Relaxed structures: CoPtNi3Al5

One point defect at a time was put into CoPtNi3Al5: Al vacancy (site 5 of 5); Co-on-Al antisite (site 5 of 5). The perfect cell has 40 atoms. Its lattice was held, and the atoms relaxed.

CoPtNi3Al5 (P4mm), relaxed in r2SCAN:
{"group": "P4mm", "cell": {"a": 2.86, "c": 14.888}, "sites": [["Al", "1b", 0.5, 0.5, 0.0915], ["Al", "1b", 0.5, 0.5, 0.2845], ["Al", "1b", 0.5, 0.5, 0.5164], ["Al", "1b", 0.5, 0.5, 0.7092], ["Al", "1b", 0.5, 0.5, 0.8985], ["Co", "1a", 0, 0, 0.8046], ["Ni", "1a", 0, 0, 0.1876], ["Ni", "1a", 0, 0, 0.6132], ["Ni", "1a", 0, 0, 0.9945], ["Pt", "1a", 0, 0, 0.3999]]}

CoPtNi3Al5 (P4mm), relaxed in PBEsol:
{"group": "P4mm", "cell": {"a": 2.858, "c": 14.869}, "sites": [["Al", "1b", 0.5, 0.5, 0.0916], ["Al", "1b", 0.5, 0.5, 0.2846], ["Al", "1b", 0.5, 0.5, 0.5163], ["Al", "1b", 0.5, 0.5, 0.7094], ["Al", "1b", 0.5, 0.5, 0.8982], ["Co", "1a", 0, 0, 0.8045], ["Ni", "1a", 0, 0, 0.1879], ["Ni", "1a", 0, 0, 0.613], ["Ni", "1a", 0, 0, 0.9946], ["Pt", "1a", 0, 0, 0.4]]}

A neutral Al vacancy (site 5 of 5) in CoPtNi3Al5 (P4mm), 40-atom cell, relaxed in r2SCAN:
{"group": "I4mm", "cell": {"a": 5.72, "c": 29.776}, "sites": [["Al", "2a", 0, 0, 0.1102], ["Al", "2a", 0, 0, 0.2043], ["Al", "2a", 0, 0, 0.299], ["Al", "2a", 0, 0, 0.3946], ["Al", "2a", 0, 0, 0.4923], ["Al", "2a", 0, 0, 0.6096], ["Al", "2a", 0, 0, 0.7991], ["Al", "2a", 0, 0, 0.8945], ["Al", "2a", 0, 0, 0.992], ["Al", "4b", 0, 0.5, 0.1091], ["Al", "4b", 0, 0.5, 0.2044], ["Al", "4b", 0, 0.5, 0.2996], ["Al", "4b", 0, 0.5, 0.3947], ["Al", "4b", 0, 0.5, 0.4921], ["Co", "8c", 0.2498, 0.2498, 0.3467], ["Ni", "8c", 0.2469, 0.2469, 0.6576], ["Ni", "8c", 0.2485, 0.2485, 0.7518], ["Ni", "8c", 0.25, 0.25, 0.943], ["Pt", "8c", 0.2496, 0.2496, 0.0509]]}

A neutral Al vacancy (site 5 of 5) in CoPtNi3Al5 (P4mm), 40-atom cell, relaxed in PBEsol:
{"group": "I4mm", "cell": {"a": 5.717, "c": 29.738}, "sites": [["Al", "2a", 0, 0, 0.1102], ["Al", "2a", 0, 0, 0.2043], ["Al", "2a", 0, 0, 0.299], ["Al", "2a", 0, 0, 0.3945], ["Al", "2a", 0, 0, 0.4923], ["Al", "2a", 0, 0, 0.6097], ["Al", "2a", 0, 0, 0.7991], ["Al", "2a", 0, 0, 0.8944], ["Al", "2a", 0, 0, 0.9921], ["Al", "4b", 0, 0.5, 0.1091], ["Al", "4b", 0, 0.5, 0.2044], ["Al", "4b", 0, 0.5, 0.2997], ["Al", "4b", 0, 0.5, 0.3946], ["Al", "4b", 0, 0.5, 0.4922], ["Co", "8c", 0.2498, 0.2498, 0.3467], ["Ni", "8c", 0.2465, 0.2465, 0.6576], ["Ni", "8c", 0.248, 0.248, 0.7517], ["Ni", "8c", 0.25, 0.25, 0.9431], ["Pt", "8c", 0.2497, 0.2497, 0.0509]]}

A neutral Co-on-Al antisite (site 5 of 5) in CoPtNi3Al5 (P4mm), 40-atom cell, spin-polarized, relaxed in r2SCAN:
{"group": "I4mm", "cell": {"a": 5.72, "c": 29.776}, "sites": [["Al", "2a", 0, 0, 0.1088], ["Al", "2a", 0, 0, 0.2044], ["Al", "2a", 0, 0, 0.3005], ["Al", "2a", 0, 0, 0.3944], ["Al", "2a", 0, 0, 0.4919], ["Al", "2a", 0, 0, 0.6087], ["Al", "2a", 0, 0, 0.8006], ["Al", "2a", 0, 0, 0.8944], ["Al", "2a", 0, 0, 0.9918], ["Al", "4b", 0, 0.5, 0.108], ["Al", "4b", 0, 0.5, 0.2044], ["Al", "4b", 0, 0.5, 0.3012], ["Al", "4b", 0, 0.5, 0.3945], ["Al", "4b", 0, 0.5, 0.4918], ["Co", "2a", 0, 0, 0.7044], ["Co", "8c", 0.2499, 0.2499, 0.3475], ["Ni", "8c", 0.2496, 0.2496, 0.7524], ["Ni", "8c", 0.2499, 0.2499, 0.6567], ["Ni", "8c", 0.25, 0.25, 0.4434], ["Pt", "8c", 0.25, 0.25, 0.55]]}

A neutral Co-on-Al antisite (site 5 of 5) in CoPtNi3Al5 (P4mm), 40-atom cell, spin-polarized, relaxed in PBEsol:
{"group": "I4mm", "cell": {"a": 5.717, "c": 29.738}, "sites": [["Al", "2a", 0, 0, 0.1089], ["Al", "2a", 0, 0, 0.2044], ["Al", "2a", 0, 0, 0.2999], ["Al", "2a", 0, 0, 0.3947], ["Al", "2a", 0, 0, 0.4921], ["Al", "2a", 0, 0, 0.6102], ["Al", "2a", 0, 0, 0.7987], ["Al", "2a", 0, 0, 0.8947], ["Al", "2a", 0, 0, 0.9922], ["Al", "4b", 0, 0.5, 0.1083], ["Al", "4b", 0, 0.5, 0.2044], ["Al", "4b", 0, 0.5, 0.3004], ["Al", "4b", 0, 0.5, 0.3949], ["Al", "4b", 0, 0.5, 0.492], ["Co", "2a", 0, 0, 0.7041], ["Co", "8c", 0.2497, 0.2497, 0.8473], ["Ni", "8c", 0.2495, 0.2495, 0.7521], ["Ni", "8c", 0.2495, 0.2495, 0.6569], ["Ni", "8c", 0.2499, 0.2499, 0.9433], ["Pt", "8c", 0.2497, 0.2497, 0.5505]]}
